Relaxed structures: MgZrIrIn

In MgZrIrIn, a fraction x of the Zr atoms was replaced by Hf. Every composition used one cell of 12 atoms with 3 of these sites, and the atoms and the lattice relaxed.

MgZrIrIn (F-43m), relaxed in HSE06:
{"group": "F-43m", "cell": {"a": 6.578}, "sites": [["In", "4c", 0.25, 0.25, 0.25], ["Ir", "4a", 0, 0, 0], ["Mg", "4b", 0, 0, 0.5], ["Zr", "4d", 0.25, 0.25, 0.75]]}

Mg3HfZr2Ir3In3 (Imm2), relaxed in PBEsol:
{"group": "Imm2", "cell": {"a": 4.632, "b": 13.894, "c": 6.548}, "sites": [["Hf", "2b", 0, 0.5, 0.7497], ["In", "2b", 0, 0.5, 0.2492], ["In", "4d", 0, 0.1675, 0.2504], ["Ir", "2a", 0, 0, 0.4964], ["Ir", "4d", 0, 0.3347, 0.502], ["Mg", "2a", 0, 0, 0.0018], ["Mg", "4d", 0, 0.3336, 0.999], ["Zr", "4d", 0, 0.1664, 0.7501]]}

Mg3HfZr2Ir3In3 (Imm2), relaxed in r2SCAN:
{"group": "Imm2", "cell": {"a": 4.658, "b": 13.972, "c": 6.585}, "sites": [["Hf", "2b", 0, 0.5, 0.7496], ["In", "2b", 0, 0.5, 0.2493], ["In", "4d", 0, 0.1674, 0.2504], ["Ir", "2a", 0, 0, 0.4961], ["Ir", "4d", 0, 0.3348, 0.5021], ["Mg", "2a", 0, 0, 0.0022], ["Mg", "4d", 0, 0.3338, 0.9988], ["Zr", "4d", 0, 0.1664, 0.7501]]}

Mg3Hf2ZrIr3In3 (Imm2), relaxed in PBEsol:
{"group": "Imm2", "cell": {"a": 4.626, "b": 13.876, "c": 6.539}, "sites": [["Hf", "4d", 0, 0.333, 0.7498], ["In", "2a", 0, 0, 0.2509], ["In", "4d", 0, 0.3341, 0.2496], ["Ir", "2b", 0, 0.5, 0.5038], ["Ir", "4d", 0, 0.168, 0.4983], ["Mg", "2b", 0, 0.5, 0.9981], ["Mg", "4d", 0, 0.1669, 0.0008], ["Zr", "2a", 0, 0, 0.7502]]}

Mg3Hf2ZrIr3In3 (Imm2), relaxed in r2SCAN:
{"group": "Imm2", "cell": {"a": 4.651, "b": 13.949, "c": 6.575}, "sites": [["Hf", "4d", 0, 0.167, 0.2502], ["In", "2b", 0, 0.5, 0.7492], ["In", "4d", 0, 0.166, 0.7504], ["Ir", "2a", 0, 0, 0.496], ["Ir", "4d", 0, 0.332, 0.5018], ["Mg", "2a", 0, 0, 0.0022], ["Mg", "4d", 0, 0.333, 0.999], ["Zr", "2b", 0, 0.5, 0.2498]]}

MgHfIrIn (F-43m), relaxed in HSE06:
{"group": "F-43m", "cell": {"a": 6.558}, "sites": [["Hf", "4a", 0, 0, 0], ["In", "4b", 0, 0, 0.5], ["Ir", "4c", 0.25, 0.25, 0.25], ["Mg", "4d", 0.25, 0.25, 0.75]]}

MgHfIrIn (started in F-43m), relaxed in PBEsol:
{"group": "Imm2", "cell": {"a": 4.619, "b": 4.621, "c": 6.53}, "sites": [["Hf", "2b", 0, 0.5, 0.2499], ["In", "2b", 0, 0.5, 0.75], ["Ir", "2a", 0, 0, 0.5001], ["Mg", "2a", 0, 0, 0]]}
